Hexagonal NiCu9 from first principles

The starting structure is that of Cu (P6_3/mmc), with 1/10 of the Cu replaced by Ni in one ordered arrangement.

VASP relaxed the cell in r2SCAN, with PBE PAW potentials (Ni, Cu), a 500 eV cutoff, Gaussian smearing of 0.1 eV. That geometry also served for WC (Quantum ESPRESSO). A copy was also relaxed with the machine-learned potential PET-OMat-S.

Computing times, on virtual CPUs of a shared Intel Xeon server
Method | k-points | One run
r2SCAN (VASP) | 15×15×2 | not given
r2SCAN (GPAW) | 15×15×2 | 12 min on 8 CPUs
WC (Quantum ESPRESSO) | 15×15×2 | not given
revTPSS (VASP) | 15×15×2 | not given
PET-OMat-S | n/a | under 1 s on 1 CPU
One run is the wall time to compute the 10-atom cell from scratch, at fixed geometry with those k-points, plus any analysis of its bands, orbitals and charges, which differs between methods.

r2SCAN tends to overstate a metal's moments. The density of states is a broadened average over interpolated bands, and can be 20% or more from the value at the Fermi level itself. The spins were started parallel, and another order may lie lower.

{"space_group": "P-6m2 (No. 187)", "abc_angstrom": [2.513, 2.513, 20.77], "angles": [90, 90, 120], "sites": [["Ni", "1f", 0.6667, 0.3333, 0.5], ["Cu", "2i", 0.6667, 0.3333, 0.3017], ["Cu", "2g", 0, 0, 0.2013], ["Cu", "2i", 0.6667, 0.3333, 0.1007], ["Cu", "1a", 0, 0, 0], ["Cu", "2g", 0, 0, 0.4021]]}

Property | Method and value
Formation energy (eV/atom) | r2SCAN gives 0.013, PET-OMat-S gives 0.011
Bulk modulus (GPa) | PET-OMat-S gives 149
Density of states within 0.4 eV of E_F (states/eV per atom) | r2SCAN gives 0.42, WC gives 0.46

At 0 K, PET-OMat-S finds no imaginary vibration at the zone centre.